Orthorhombic Mn3Fe5Co from first principles

This crystal was derived from Fe8Co (I4/mmm) by replacing 37.5% of the Fe by Mn in an ordered pattern.

How was it computed?
Structure relaxed by PBEsol in the program VASP. Relaxed separately: the machine-learned potential PET-OMat-S.

Computing times, on virtual CPUs of a shared Intel Xeon server
Method | k-points | One run
PBEsol (VASP) | 11×11×11 | not given
PET-OMat-S | n/a | under 1 s on 1 CPU
PBEsol+DMFT (w2dynamics) | 14×14×14 | 32 min on 16 CPUs
One run is the wall time to compute the 9-atom cell from scratch, at fixed geometry with those k-points, plus any analysis of its bands, orbitals and charges, which differs between methods. DMFT's k-points and times are for primitive cells, which can have fewer atoms, and one run covers its bands and all the iterations of its loop.

The formation energy's elemental references include antiferromagnetic fcc Mn. The density of states is a broadened average over interpolated bands, and can be 20% or more from the value at the Fermi level itself. The spins were started parallel, and another order may lie lower.

Where are the atoms?
data_Mn3Fe5Co
_symmetry_space_group_name_H-M 'Imm2'
_symmetry_Int_Tables_number 44
_cell_length_a 2.769
_cell_length_b 8.332
_cell_length_c 8.385
_cell_angle_alpha 90
_cell_angle_beta 90
_cell_angle_gamma 90
loop_
_atom_site_label
_atom_site_fract_x
_atom_site_fract_y
_atom_site_fract_z
Mn1 0 0.333 0.3325
Fe1 0 0.3336 0.667
Mn2 0 0 0.3341
Fe2 0 0 0.6673
Fe3 0 0.3337 0.9998
Co1 0 0 0.0001

What does the calculation predict?
Property | PBEsol | PET-OMat-S
Formation energy (eV/atom) | 0.070 | 0.053
Spin moment per atom (μB) | 1.75 | n/a
Volume per atom (Å³) | 10.75 | 11.27
Bulk modulus (GPa) | n/a | 159
Density of states within 0.4 eV of E_F (states/eV per atom) | 1.24 | n/a

It has no band gap in PBEsol, and the states at the Fermi level are mainly Mn d and Fe d. Dynamical mean-field theory (PBEsol+DMFT in w2dynamics; U = 7.3 eV and J = 0.88 eV on Co d; U = 6.6 eV and J = 0.82 eV on Fe d; U = 6 eV and J = 0.76 eV on Mn d) describes the paramagnet at 600 K. Such results depend on U and J. The paramagnet is a bad metal, in which d electrons of Mn and Fe scatter too strongly to form quasiparticles, so it has no mass enhancement. It has unscreened d moments of up to 1.9 μB.

What is known of its stability?
At 0 K, PET-OMat-S finds no imaginary vibration in a supercell of 18 atoms. In PBEsol it is unstable against its elements.